Relaxed structures: TiMoPt2Al4

In TiMoPt2Al4, every Ti atom was replaced by Ta or W. Each began in the structure of TiMoPt2Al4, and the atoms and the lattice relaxed within its symmetry.

TiMoPt2Al4 (Pmmm), relaxed in PBEsol (our DFT code):
{"group": "Pmmm", "cell": {"a": 3.518, "b": 3.993, "c": 8.418}, "sites": [["Al", "1c", 0, 0, 0.5], ["Al", "1f", 0.5, 0.5, 0], ["Al", "2s", 0.5, 0, 0.2408], ["Mo", "1a", 0, 0, 0], ["Pt", "2r", 0, 0.5, 0.262], ["Ti", "1h", 0.5, 0.5, 0.5]]}

TiMoPt2Al4 (Pmmm), relaxed in AM05 (VASP):
{"group": "Pmmm", "cell": {"a": 3.514, "b": 3.996, "c": 8.39}, "sites": [["Al", "1c", 0, 0, 0.5], ["Al", "1f", 0.5, 0.5, 0], ["Al", "2s", 0.5, 0, 0.2413], ["Mo", "1a", 0, 0, 0], ["Pt", "2r", 0, 0.5, 0.2609], ["Ti", "1h", 0.5, 0.5, 0.5]]}

TiMoPt2Al4 (Pmmm), relaxed in BEEF-vdW (VASP):
{"group": "Pmmm", "cell": {"a": 3.547, "b": 4.036, "c": 8.543}, "sites": [["Al", "1c", 0, 0, 0.5], ["Al", "1f", 0.5, 0.5, 0], ["Al", "2s", 0.5, 0, 0.2412], ["Mo", "1a", 0, 0, 0], ["Pt", "2r", 0, 0.5, 0.2623], ["Ti", "1h", 0.5, 0.5, 0.5]]}

TiMoPt2Al4 (Pmmm), relaxed in r2SCAN+SOC (our DFT code):
{"group": "Pmmm", "cell": {"a": 3.521, "b": 4.004, "c": 8.455}, "sites": [["Al", "1c", 0, 0, 0.5], ["Al", "1f", 0.5, 0.5, 0], ["Al", "2s", 0.5, 0, 0.2399], ["Mo", "1a", 0, 0, 0], ["Pt", "2r", 0, 0.5, 0.2636], ["Ti", "1h", 0.5, 0.5, 0.5]]}

TiMoPt2Al4 (Pmmm), relaxed in HSE06 (our DFT code):
{"group": "Pmmm", "cell": {"a": 3.462, "b": 4.002, "c": 8.615}, "sites": [["Al", "1c", 0, 0, 0.5], ["Al", "1f", 0.5, 0.5, 0], ["Al", "2s", 0.5, 0, 0.2343], ["Mo", "1a", 0, 0, 0], ["Pt", "2r", 0, 0.5, 0.2702], ["Ti", "1h", 0.5, 0.5, 0.5]]}

TiMoPt2Al4 (Pmmm), relaxed in HSEsol (our DFT code):
{"group": "Pmmm", "cell": {"a": 3.442, "b": 3.98, "c": 8.551}, "sites": [["Al", "1c", 0, 0, 0.5], ["Al", "1f", 0.5, 0.5, 0], ["Al", "2s", 0.5, 0, 0.2347], ["Mo", "1a", 0, 0, 0], ["Pt", "2r", 0, 0.5, 0.2698], ["Ti", "1h", 0.5, 0.5, 0.5]]}

TiMoPt2Al4 (Pmmm), relaxed in vdW-DF2 (SIESTA):
{"group": "Pmmm", "cell": {"a": 3.617, "b": 4.102, "c": 8.783}, "sites": [["Al", "1c", 0, 0, 0.5], ["Al", "1f", 0.5, 0.5, 0], ["Al", "2s", 0.5, 0, 0.2405], ["Mo", "1a", 0, 0, 0], ["Pt", "2r", 0, 0.5, 0.2653], ["Ti", "1h", 0.5, 0.5, 0.5]]}

TaMoPt2Al4 (Pmmm), relaxed in PBEsol (our DFT code):
{"group": "Pmmm", "cell": {"a": 3.627, "b": 3.925, "c": 8.47}, "sites": [["Al", "1c", 0, 0, 0.5], ["Al", "1f", 0.5, 0.5, 0], ["Al", "2s", 0.5, 0, 0.2398], ["Mo", "1a", 0, 0, 0], ["Pt", "2r", 0, 0.5, 0.2589], ["Ta", "1h", 0.5, 0.5, 0.5]]}

TaMoPt2Al4 (Pmmm), relaxed in BEEF-vdW (VASP):
{"group": "Pmmm", "cell": {"a": 3.655, "b": 3.96, "c": 8.618}, "sites": [["Al", "1c", 0, 0, 0.5], ["Al", "1f", 0.5, 0.5, 0], ["Al", "2s", 0.5, 0, 0.2397], ["Mo", "1a", 0, 0, 0], ["Pt", "2r", 0, 0.5, 0.2599], ["Ta", "1h", 0.5, 0.5, 0.5]]}

TaMoPt2Al4 (Pmmm), relaxed in r2SCAN+SOC (our DFT code):
{"group": "Pmmm", "cell": {"a": 3.627, "b": 3.929, "c": 8.524}, "sites": [["Al", "1c", 0, 0, 0.5], ["Al", "1f", 0.5, 0.5, 0], ["Al", "2s", 0.5, 0, 0.2387], ["Mo", "1a", 0, 0, 0], ["Pt", "2r", 0, 0.5, 0.2607], ["Ta", "1h", 0.5, 0.5, 0.5]]}

TaMoPt2Al4 (Pmmm), relaxed in HSE06 (our DFT code):
{"group": "Pmmm", "cell": {"a": 3.572, "b": 3.937, "c": 8.649}, "sites": [["Al", "1c", 0, 0, 0.5], ["Al", "1f", 0.5, 0.5, 0], ["Al", "2s", 0.5, 0, 0.2347], ["Mo", "1a", 0, 0, 0], ["Pt", "2r", 0, 0.5, 0.2628], ["Ta", "1h", 0.5, 0.5, 0.5]]}

TaMoPt2Al4 (Pmmm), relaxed in HSEsol (our DFT code):
{"group": "Pmmm", "cell": {"a": 3.554, "b": 3.916, "c": 8.582}, "sites": [["Al", "1c", 0, 0, 0.5], ["Al", "1f", 0.5, 0.5, 0], ["Al", "2s", 0.5, 0, 0.2351], ["Mo", "1a", 0, 0, 0], ["Pt", "2r", 0, 0.5, 0.2625], ["Ta", "1h", 0.5, 0.5, 0.5]]}

TaMoPt2Al4 (Pmmm), relaxed in vdW-DF2 (SIESTA):
{"group": "Pmmm", "cell": {"a": 3.713, "b": 4.027, "c": 8.879}, "sites": [["Al", "1c", 0, 0, 0.5], ["Al", "1f", 0.5, 0.5, 0], ["Al", "2s", 0.5, 0, 0.2383], ["Mo", "1a", 0, 0, 0], ["Pt", "2r", 0, 0.5, 0.2623], ["Ta", "1h", 0.5, 0.5, 0.5]]}

WMoPt2Al4 (Pmmm), relaxed in PBEsol (our DFT code):
{"group": "Pmmm", "cell": {"a": 3.72, "b": 3.74, "c": 8.484}, "sites": [["Al", "1c", 0, 0, 0.5], ["Al", "1f", 0.5, 0.5, 0], ["Al", "2s", 0.5, 0, 0.246], ["Mo", "1a", 0, 0, 0], ["Pt", "2r", 0, 0.5, 0.2634], ["W", "1h", 0.5, 0.5, 0.5]]}

WMoPt2Al4 (Pmmm), relaxed in AM05 (VASP):
{"group": "Pmmm", "cell": {"a": 3.721, "b": 3.736, "c": 8.457}, "sites": [["Al", "1c", 0, 0, 0.5], ["Al", "1f", 0.5, 0.5, 0], ["Al", "2s", 0.5, 0, 0.2463], ["Mo", "1a", 0, 0, 0], ["Pt", "2r", 0, 0.5, 0.2637], ["W", "1h", 0.5, 0.5, 0.5]]}

WMoPt2Al4 (Pmmm), relaxed in BEEF-vdW (VASP):
{"group": "Pmmm", "cell": {"a": 3.757, "b": 3.763, "c": 8.63}, "sites": [["Al", "1c", 0, 0, 0.5], ["Al", "1f", 0.5, 0.5, 0], ["Al", "2s", 0.5, 0, 0.246], ["Mo", "1a", 0, 0, 0], ["Pt", "2r", 0, 0.5, 0.2635], ["W", "1h", 0.5, 0.5, 0.5]]}

WMoPt2Al4 (Pmmm), relaxed in r2SCAN+SOC (our DFT code):
{"group": "Pmmm", "cell": {"a": 3.712, "b": 3.754, "c": 8.529}, "sites": [["Al", "1c", 0, 0, 0.5], ["Al", "1f", 0.5, 0.5, 0], ["Al", "2s", 0.5, 0, 0.245], ["Mo", "1a", 0, 0, 0], ["Pt", "2r", 0, 0.5, 0.2646], ["W", "1h", 0.5, 0.5, 0.5]]}

WMoPt2Al4 (Pmmm), relaxed in HSE06 (our DFT code):
{"group": "Pmmm", "cell": {"a": 3.68, "b": 3.738, "c": 8.622}, "sites": [["Al", "1c", 0, 0, 0.5], ["Al", "1f", 0.5, 0.5, 0], ["Al", "2s", 0.5, 0, 0.2425], ["Mo", "1a", 0, 0, 0], ["Pt", "2r", 0, 0.5, 0.2666], ["W", "1h", 0.5, 0.5, 0.5]]}

WMoPt2Al4 (Pmmm), relaxed in HSEsol (our DFT code):
{"group": "Pmmm", "cell": {"a": 3.664, "b": 3.719, "c": 8.555}, "sites": [["Al", "1c", 0, 0, 0.5], ["Al", "1f", 0.5, 0.5, 0], ["Al", "2s", 0.5, 0, 0.2428], ["Mo", "1a", 0, 0, 0], ["Pt", "2r", 0, 0.5, 0.2663], ["W", "1h", 0.5, 0.5, 0.5]]}

WMoPt2Al4 (Pmmm), relaxed in vdW-DF2 (SIESTA):
{"group": "Pmmm", "cell": {"a": 3.8, "b": 3.824, "c": 8.945}, "sites": [["Al", "1c", 0, 0, 0.5], ["Al", "1f", 0.5, 0.5, 0], ["Al", "2s", 0.5, 0, 0.2459], ["Mo", "1a", 0, 0, 0], ["Pt", "2r", 0, 0.5, 0.2597], ["W", "1h", 0.5, 0.5, 0.5]]}
